Relaxed structures: ZnSiN2

Films of ZnSiN2 were cut with (010) or (100) faces. Each has the bulk's composition, and bare surfaces. Indices refer to the conventional cell of the ordered crystal (Pna21). The in-plane lattice was held at the bulk's, and all atoms relaxed.

The (100) surface of ZnSiN2 (Pna21), 7.9 Å film, relaxed in PBE (VASP):
24
Lattice="6.31 0 0 0 5.0725 0 0 0 19.4281" pbc="T T F"
N 0.894 2.047 6.504
Zn 0.778 0.164 6.767
N 3.757 1.758 6.82
Si 3.854 0.133 7.094
Zn 5.526 2.56 7.29
N 2.471 4.269 7.266
Si 2.274 2.51 7.353
N 5.334 4.576 7.659
N 2.214 2.09 9.142
Zn 2.335 0.048 9.399
Si 5.532 0.016 9.388
N 5.682 1.753 9.436
Si 0.778 2.552 10.04
Zn 3.975 2.585 10.029
N 0.628 4.289 9.992
N 4.096 4.626 10.286
N 0.976 2.04 11.769
Zn 0.784 0.023 12.138
Si 4.036 5.046 12.075
N 3.839 1.733 12.162
Si 2.456 2.669 12.334
N 2.553 4.294 12.609
Zn 5.532 2.7 12.661
N 5.416 4.583 12.924
